Relaxed structures: BaPtAs

Films of BaPtAs with (001) faces were cut to different thicknesses. Each has the bulk's composition, and bare surfaces. Indices refer to the conventional cell of the ordered crystal (P213). The in-plane lattice was held at the bulk's, and all atoms relaxed.

BaPtAs (P213), relaxed in PBEsol (GPAW):
{"group": "P2_13", "cell": {"a": 6.718}, "sites": [["As", "4a", 0.1718, 0.3282, 0.6718], ["Ba", "4a", 0.1111, 0.1111, 0.1111], ["Pt", "4a", 0.0958, 0.5958, 0.9042]]}

The (001) surface of BaPtAs (P213), 6.7 Å film, relaxed in PBEsol (GPAW):
12
Lattice="6.7177 0 0 0 6.7177 0 0 0 18.6598" pbc="T T F"
As 1.352 1.037 6.353
Ba 2.456 4.119 6.896
Pt 6.489 2.454 7.465
Pt 2.8 0.783 8.238
Ba 5.83 5.971 8.27
As 4.492 2.43 8.828
As 2.226 5.789 9.831
Ba 0.887 2.612 10.39
Pt 3.917 4.142 10.422
Pt 0.229 5.813 11.195
Ba 4.262 0.76 11.763
As 5.366 4.396 12.307

The (001) surface of BaPtAs (P213), 10.1 Å film, relaxed in PBEsol (GPAW):
18
Lattice="6.7177 0 0 0 6.7177 0 0 0 22.0191" pbc="T T F"
As 1.218 1.132 6.396
Ba 2.551 4.071 6.834
Pt 6.315 2.554 7.405
Pt 2.694 0.68 8.241
Ba 5.895 5.953 8.333
As 4.393 2.324 8.805
As 2.179 5.625 9.798
Ba 0.814 2.608 10.285
Pt 3.928 4.055 10.442
Pt 0.569 6.022 11.577
Ba 4.172 0.751 11.734
As 5.537 4.452 12.221
As 1.034 1.034 13.214
Ba 2.536 4.123 13.686
Pt 6.053 2.679 13.778
Pt 2.956 0.805 14.614
Ba 5.91 6.006 15.185
As 4.577 2.227 15.623

The (001) surface of BaPtAs (P213), 13.4 Å film, relaxed in PBEsol (GPAW):
24
Lattice="6.7177 0 0 0 6.7177 0 0 0 25.3784" pbc="T T F"
As 1.243 1.149 6.388
Ba 2.602 4.059 6.842
Pt 6.33 2.573 7.389
Pt 2.704 0.676 8.236
Ba 5.926 5.951 8.322
As 4.435 2.285 8.823
As 2.205 5.631 9.807
Ba 0.809 2.625 10.269
Pt 3.952 4.053 10.409
Pt 0.624 6.067 11.622
Ba 4.154 0.759 11.742
As 5.571 4.478 12.158
As 1.147 1.119 13.22
Ba 2.564 4.118 13.636
Pt 6.093 2.708 13.757
Pt 2.766 0.694 14.97
Ba 5.909 5.984 15.11
As 4.513 2.273 15.572
As 2.282 5.644 16.555
Ba 0.792 2.592 17.057
Pt 4.014 4.035 17.143
Pt 0.387 5.932 17.99
Ba 4.116 0.7 18.537
As 5.474 4.508 18.99
